Relaxed structures: SnSi2O6

A uniaxial stress strained SnSi2O6 along [100]. Positive strain is tensile. Indices refer to the conventional cell of the ordered crystal (C2). The atoms and the rest of the lattice relaxed, so that the only stress is the imposed one.

SnSi2O6 (C2), -0.5% uniaxial strain along [100], relaxed in PBE (VASP):
{"group": "C2", "cell": {"a": 9.316, "b": 4.967, "c": 5.776, "beta": 90.75}, "sites": [["O", "4c", 0.0745, 0.3119, 0.2529], ["O", "4c", 0.1474, 0.7701, 0.6374], ["O", "4c", 0.2264, 0.918, 0.0677], ["Si", "4c", 0.2323, 0.2308, 0.156], ["Sn", "2b", 0, 0.5382, 0.5]]}

SnSi2O6 (C2), -1% uniaxial strain along [100], relaxed in PBE (VASP):
{"group": "C2", "cell": {"a": 9.269, "b": 4.971, "c": 5.786, "beta": 90.78}, "sites": [["O", "4c", 0.0731, 0.3121, 0.2516], ["O", "4c", 0.1483, 0.7696, 0.6366], ["O", "4c", 0.2259, 0.9186, 0.0669], ["Si", "4c", 0.2318, 0.2309, 0.1555], ["Sn", "2b", 0, 0.5376, 0.5]]}

SnSi2O6 (C2), -1.5% uniaxial strain along [100], relaxed in PBE (VASP):
{"group": "C2", "cell": {"a": 9.223, "b": 4.975, "c": 5.795, "beta": 90.8}, "sites": [["O", "4c", 0.0717, 0.3122, 0.2504], ["O", "4c", 0.149, 0.7693, 0.6359], ["O", "4c", 0.2254, 0.919, 0.0661], ["Si", "4c", 0.2313, 0.2309, 0.1551], ["Sn", "2b", 0, 0.5371, 0.5]]}

SnSi2O6 (C2), -1.5% uniaxial strain along [100], other dimensions held, relaxed in PBE (VASP):
{"group": "C2", "cell": {"a": 9.223, "b": 4.963, "c": 5.765, "beta": 90.73}, "sites": [["O", "4c", 0.0712, 0.3123, 0.2496], ["O", "4c", 0.1495, 0.7715, 0.6351], ["O", "4c", 0.2255, 0.9165, 0.0685], ["Si", "4c", 0.231, 0.2302, 0.1553], ["Sn", "2b", 0, 0.5391, 0.5]]}
